Mo4AgGeC2 (P-6m2)

Mo4AgGeC2 was built from Cr4AuGeC2 (P-6m2) by replacing Cr by Mo, then replacing Au by Ag.

Our DFT code relaxed the cell in r2SCAN, with our DFT code's soft PAW datasets, plane waves to 500 eV, Gaussian smearing of 0.1 eV. A copy was also relaxed with the hybrid HSE06 (our DFT code) and PBEsol (our DFT code).

Computing times, on virtual CPUs of a shared AMD EPYC server
Method | k-points | One run
r2SCAN (our DFT code) | 15×15×3 | 78 s on 1 CPU
PBEsol (our DFT code) | 15×15×3 | 50 s on 1 CPU
r2SCAN+SOC (our DFT code) | 15×15×3 | 2.3 min on 1 CPU
MS-B86bl (VASP) | 15×15×3 | not given
HSE06 (our DFT code) | 12×12×3 | 1.7 min on 6 CPUs
HSE12s (our DFT code) | 12×12×3 | 83 s on 6 CPUs
RPA@r2SCAN (VASP) | n/a | not given
One run is the wall time to compute the 8-atom cell from scratch, at fixed geometry with those k-points, plus any analysis of its bands, orbitals and charges, which differs between methods. The RPA's time for a cell covers about twenty starts of its program, on the primitive cell and several k-meshes, which count as one run.

The formation energy's elemental references include diamond-cubic C. HSE06 tends to make a metal's bands too wide and its moments too large, so a GGA is often nearer to measurement. The density of states is a broadened average over interpolated bands, and can be 20% or more from the value at the Fermi level itself.

The crystal is hexagonal (P-6m2). Its primitive cell in POSCAR format:
Mo4AgGeC2
1.0
3.1103 0 0
-1.5552 2.6936 0
0 0 13.0608
C Mo Ge Ag
2 4 1 1
Direct
0.6667 0.3333 0.2598
0.6667 0.3333 0.7402
0 0 0.3506
0 0 0.6494
0.3333 0.6667 0.1798
0.3333 0.6667 0.8202
0.3333 0.6667 0.5
0 0 0

Property | r2SCAN | HSE06 | PBEsol
Formation energy (eV/atom) | 0.033 | 0.052 | −0.028
Volume per atom (Å³) | 13.68 | 13.48 | 13.39
Bulk modulus (GPa) | 201 | 207 | 212
Density of states at E_F (states/eV per atom) | 0.51 | 0.37 | 0.55
Shear modulus (GPa) | 79 | 87 | 84
Debye temperature from elasticity (K) | 415 | 433 | 426

It has no band gap in r2SCAN, and the states at the Fermi level are mainly Mo d. It has none in HSE06 or HSE12s either.

At 0 K, PBEsol finds no imaginary vibration at the zone centre. In r2SCAN it is unstable against its elements. The RPA's numerical error is about 5 meV per atom in a crystal with a clear gap and 15 in one without, or at times three times that, so it doesn't resolve smaller differences. In RPA@r2SCAN (VASP), at the r2SCAN geometry, this crystal's formation energy from the elements is 0.040 eV/atom.